Crystal record: TaWS4 (Pmmn)

The starting structure is that of WS2 (P6_3/mmc), with 1/2 of the W replaced by Ta in one ordered arrangement.

We optimised the atoms and lattice with plane-wave r2SCAN+D3(BJ) in our DFT code, keeping the symmetry. We then ran the hybrid HSE06+D3(BJ) (our DFT code) and PBEsol (VASP) on the result. For comparison we relaxed it with rVV10 (our DFT code).

Computing times, on virtual CPUs of a shared AMD EPYC server
Method | k-points | One run
r2SCAN+D3(BJ) (our DFT code) | 10×3×6 | 78 s on 1 CPU
rVV10 (our DFT code) | 10×3×6 | 47 s on 1 CPU
PBEsol (VASP) | 10×3×6 | not given
MS-PBEl (VASP) | 10×3×6 | not given
r2SCAN+D3(BJ)+SOC (our DFT code) | 10×3×6 | 2.7 min on 2 CPUs
HSE06+D3(BJ) (our DFT code) | 10×3×6 | 1.7 min on 6 CPUs
One run is the wall time to compute the 12-atom cell from scratch, at fixed geometry with those k-points, plus any analysis of its bands, orbitals and charges, which differs between methods.

The formation energy's elemental references include the S8 molecule. HSE06+D3(BJ) tends to make a metal's bands too wide and its moments too large, so a GGA is often nearer to measurement. The density of states is a broadened average over interpolated bands, and can be 20% or more from the value at the Fermi level itself.

The crystal is orthorhombic (Pmmn). Its primitive cell in extended XYZ format, in Å:
12
Lattice="3.2496 0 0 0 12.2339 0 0 0 5.6405" pbc="T T T"
S 1.625 4.587 2.368
S 0 10.704 3.273
S 1.625 7.647 2.368
S 0 1.53 3.273
S 0 4.557 5.141
S 1.625 10.674 0.499
S 0 7.677 5.141
S 1.625 1.56 0.499
Ta 0 0 5.203
Ta 1.625 6.117 0.438
W 1.625 0 2.339
W 0 6.117 3.301

Property | Method and value
Formation energy (eV/atom) | r2SCAN+D3(BJ) gives −1.131, rVV10 gives −1.018
Volume per atom (Å³) | r2SCAN+D3(BJ) gives 18.69, rVV10 gives 19.33
Bulk modulus (GPa) | rVV10 gives 57
Density of states within 0.4 eV of E_F (states/eV per atom) | r2SCAN+D3(BJ) gives 0.39, HSE06+D3(BJ) gives 0.28, rVV10 gives 0.46, PBEsol gives 0.44
Shear modulus (GPa) | rVV10 gives 32
Highest phonon at Γ (cm⁻¹) | rVV10 gives 387

It has no band gap in r2SCAN+D3(BJ), and the states at the Fermi level are mainly Ta d, W d and S p. It has none in HSE06+D3(BJ) either.

At 0 K, rVV10 finds no imaginary vibration at the zone centre.